Relaxed structures: PNO2F6

Biaxial strain was applied to PNO2F6 in the (001) plane. Positive strain is tensile. Indices refer to the conventional cell of the ordered crystal (C2/m). The atoms and the rest of the lattice relaxed, so that the only stress is the imposed one.

PNO2F6 (C2/m), relaxed in BLYP+D3(BJ) (SIESTA):
{"group": "C2/m", "cell": {"a": 8.522, "b": 5.409, "c": 4.839, "beta": 92.7}, "sites": [["F", "4i", 0.1119, 0, 0.7285], ["F", "8j", 0.1131, 0.2186, 0.1485], ["N", "2d", 0, 0.5, 0.5], ["O", "4i", 0.124, 0.5, 0.6094], ["P", "2a", 0, 0, 0]]}

PNO2F6 (C2/m), -2% biaxial strain in the (001) plane, relaxed in r2SCAN+D3(BJ) (VASP):
{"group": "C2/m", "cell": {"a": 8.391, "b": 5.42, "c": 4.864, "beta": 91.04}, "sites": [["F", "4i", 0.1159, 0, 0.739], ["F", "8j", 0.1082, 0.2119, 0.1461], ["N", "2d", 0, 0.5, 0.5], ["O", "4i", 0.1218, 0.5, 0.6034], ["P", "2a", 0, 0, 0]]}

PNO2F6 (C2/m), -2% biaxial strain in the (001) plane, relaxed in rev-vdW-DF2 (VASP):
{"group": "C2/m", "cell": {"a": 8.5, "b": 5.479, "c": 4.923, "beta": 91.1}, "sites": [["F", "4i", 0.1159, 0, 0.7398], ["F", "8j", 0.1079, 0.212, 0.1464], ["N", "2d", 0, 0.5, 0.5], ["O", "4i", 0.1214, 0.5, 0.6019], ["P", "2a", 0, 0, 0]]}

PNO2F6 (C2/m), -2% biaxial strain in the (001) plane, relaxed in HSE06+D3 (VASP):
{"group": "C2/m", "cell": {"a": 8.555, "b": 5.572, "c": 4.984, "beta": 90.83}, "sites": [["F", "4i", 0.1182, 0, 0.7526], ["F", "8j", 0.1029, 0.2054, 0.1477], ["N", "2d", 0, 0.5, 0.5], ["O", "4i", 0.1197, 0.5, 0.595], ["P", "2a", 0, 0, 0]]}

PNO2F6 (C2/m), -2% biaxial strain in the (001) plane, relaxed in BLYP+D3(BJ) (SIESTA):
{"group": "C2/m", "cell": {"a": 8.348, "b": 5.299, "c": 4.927, "beta": 92.52}, "sites": [["F", "4i", 0.1123, 0, 0.7298], ["F", "8j", 0.1155, 0.2227, 0.144], ["N", "2d", 0, 0.5, 0.5], ["O", "4i", 0.127, 0.5, 0.6048], ["P", "2a", 0, 0, 0]]}

PNO2F6 (C2/m), -1% biaxial strain in the (001) plane, relaxed in r2SCAN+D3(BJ) (VASP):
{"group": "C2/m", "cell": {"a": 8.477, "b": 5.476, "c": 4.826, "beta": 91.12}, "sites": [["F", "4i", 0.1153, 0, 0.7383], ["F", "8j", 0.107, 0.21, 0.148], ["N", "2d", 0, 0.5, 0.5], ["O", "4i", 0.1205, 0.5, 0.605], ["P", "2a", 0, 0, 0]]}

PNO2F6 (C2/m), -1% biaxial strain in the (001) plane, relaxed in rev-vdW-DF2 (VASP):
{"group": "C2/m", "cell": {"a": 8.587, "b": 5.535, "c": 4.886, "beta": 91.16}, "sites": [["F", "4i", 0.1155, 0, 0.7392], ["F", "8j", 0.1067, 0.21, 0.1484], ["N", "2d", 0, 0.5, 0.5], ["O", "4i", 0.1201, 0.5, 0.6032], ["P", "2a", 0, 0, 0]]}

PNO2F6 (C2/m), -1% biaxial strain in the (001) plane, relaxed in HSE06+D3 (VASP):
{"group": "C2/m", "cell": {"a": 8.642, "b": 5.629, "c": 4.95, "beta": 90.84}, "sites": [["F", "4i", 0.118, 0, 0.7524], ["F", "8j", 0.1015, 0.2035, 0.1497], ["N", "2d", 0, 0.5, 0.5], ["O", "4i", 0.1184, 0.5, 0.5962], ["P", "2a", 0, 0, 0]]}

PNO2F6 (C2/m), -1% biaxial strain in the (001) plane, relaxed in BLYP+D3(BJ) (SIESTA):
{"group": "C2/m", "cell": {"a": 8.434, "b": 5.354, "c": 4.888, "beta": 92.83}, "sites": [["F", "4i", 0.1121, 0, 0.7301], ["F", "8j", 0.1144, 0.2207, 0.1466], ["N", "2d", 0, 0.5, 0.5], ["O", "4i", 0.1256, 0.5, 0.6077], ["P", "2a", 0, 0, 0]]}

PNO2F6 (C2/m), +1% biaxial strain in the (001) plane, relaxed in r2SCAN+D3(BJ) (VASP):
{"group": "C2/m", "cell": {"a": 8.648, "b": 5.586, "c": 4.759, "beta": 91.34}, "sites": [["F", "4i", 0.1146, 0, 0.738], ["F", "8j", 0.1044, 0.2061, 0.1524], ["N", "2d", 0, 0.5, 0.5], ["O", "4i", 0.118, 0.5, 0.6079], ["P", "2a", 0, 0, 0]]}

PNO2F6 (C2/m), +1% biaxial strain in the (001) plane, relaxed in rev-vdW-DF2 (VASP):
{"group": "C2/m", "cell": {"a": 8.76, "b": 5.647, "c": 4.822, "beta": 91.4}, "sites": [["F", "4i", 0.115, 0, 0.7397], ["F", "8j", 0.104, 0.2062, 0.153], ["N", "2d", 0, 0.5, 0.5], ["O", "4i", 0.1176, 0.5, 0.606], ["P", "2a", 0, 0, 0]]}

PNO2F6 (C2/m), +1% biaxial strain in the (001) plane, relaxed in HSE06+D3 (VASP):
{"group": "C2/m", "cell": {"a": 8.816, "b": 5.743, "c": 4.873, "beta": 91.15}, "sites": [["F", "4i", 0.1178, 0, 0.7534], ["F", "8j", 0.0985, 0.1997, 0.1554], ["N", "2d", 0, 0.5, 0.5], ["O", "4i", 0.116, 0.5, 0.5992], ["P", "2a", 0, 0, 0]]}

PNO2F6 (C2/m), +1% biaxial strain in the (001) plane, relaxed in BLYP+D3(BJ) (SIESTA):
{"group": "C2/m", "cell": {"a": 8.604, "b": 5.462, "c": 4.802, "beta": 92.78}, "sites": [["F", "4i", 0.1117, 0, 0.728], ["F", "8j", 0.1121, 0.2167, 0.1504], ["N", "2d", 0, 0.5, 0.5], ["O", "4i", 0.1227, 0.5, 0.6113], ["P", "2a", 0, 0, 0]]}

PNO2F6 (C2/m), +2% biaxial strain in the (001) plane, relaxed in r2SCAN+D3(BJ) (VASP) (doubtful):
{"group": "C2/m", "cell": {"a": 8.733, "b": 5.642, "c": 4.73, "beta": 91.45}, "sites": [["F", "4i", 0.1145, 0, 0.7386], ["F", "8j", 0.1029, 0.2042, 0.1548], ["N", "2d", 0, 0.5, 0.5], ["O", "4i", 0.1168, 0.5, 0.6092], ["P", "2a", 0, 0, 0]]}

PNO2F6 (C2/m), +2% biaxial strain in the (001) plane, relaxed in rev-vdW-DF2 (VASP):
{"group": "C2/m", "cell": {"a": 8.846, "b": 5.703, "c": 4.793, "beta": 91.66}, "sites": [["F", "4i", 0.1149, 0, 0.741], ["F", "8j", 0.1025, 0.2044, 0.156], ["N", "2d", 0, 0.5, 0.5], ["O", "4i", 0.1165, 0.5, 0.6078], ["P", "2a", 0, 0, 0]]}

PNO2F6 (C2/m), +2% biaxial strain in the (001) plane, relaxed in HSE06+D3 (VASP):
{"group": "C2/m", "cell": {"a": 8.903, "b": 5.8, "c": 4.845, "beta": 91.41}, "sites": [["F", "4i", 0.1176, 0, 0.7545], ["F", "8j", 0.0972, 0.1979, 0.1581], ["N", "2d", 0, 0.5, 0.5], ["O", "4i", 0.1148, 0.5, 0.6013], ["P", "2a", 0, 0, 0]]}

PNO2F6 (C2/m), +2% biaxial strain in the (001) plane, relaxed in BLYP+D3(BJ) (SIESTA):
{"group": "C2/m", "cell": {"a": 8.688, "b": 5.516, "c": 4.761, "beta": 92.75}, "sites": [["F", "4i", 0.1115, 0, 0.7271], ["F", "8j", 0.1108, 0.2148, 0.1524], ["N", "2d", 0, 0.5, 0.5], ["O", "4i", 0.1213, 0.5, 0.6132], ["P", "2a", 0, 0, 0]]}

PNO2F6 (C2/m), +2% biaxial strain in the (001) plane, other dimensions held, relaxed in r2SCAN+D3(BJ) (VASP):
{"group": "C2/m", "cell": {"a": 8.734, "b": 5.642, "c": 4.79, "beta": 91.25}, "sites": [["F", "4i", 0.1156, 0, 0.7425], ["F", "8j", 0.1022, 0.2042, 0.154], ["N", "2d", 0, 0.5, 0.5], ["O", "4i", 0.1171, 0.5, 0.606], ["P", "2a", 0, 0, 0]]}

PNO2F6 (C2/m), +2% biaxial strain in the (001) plane, other dimensions held, relaxed in rev-vdW-DF2 (VASP):
{"group": "C2/m", "cell": {"a": 8.847, "b": 5.703, "c": 4.852, "beta": 91.31}, "sites": [["F", "4i", 0.1161, 0, 0.7443], ["F", "8j", 0.1017, 0.2043, 0.1548], ["N", "2d", 0, 0.5, 0.5], ["O", "4i", 0.1168, 0.5, 0.6039], ["P", "2a", 0, 0, 0]]}

PNO2F6 (C2/m), +2% biaxial strain in the (001) plane, other dimensions held, relaxed in HSE06+D3 (VASP):
{"group": "C2/m", "cell": {"a": 8.904, "b": 5.8, "c": 4.902, "beta": 91.13}, "sites": [["F", "4i", 0.1194, 0, 0.7591], ["F", "8j", 0.096, 0.1979, 0.1579], ["N", "2d", 0, 0.5, 0.5], ["O", "4i", 0.1152, 0.5, 0.5973], ["P", "2a", 0, 0, 0]]}

PNO2F6 (C2/m), +2% biaxial strain in the (001) plane, other dimensions held, relaxed in BLYP+D3(BJ) (SIESTA):
{"group": "C2/m", "cell": {"a": 8.689, "b": 5.516, "c": 4.842, "beta": 92.74}, "sites": [["F", "4i", 0.1117, 0, 0.7312], ["F", "8j", 0.1105, 0.2149, 0.1506], ["N", "2d", 0, 0.5, 0.5], ["O", "4i", 0.1218, 0.5, 0.6091], ["P", "2a", 0, 0, 0]]}
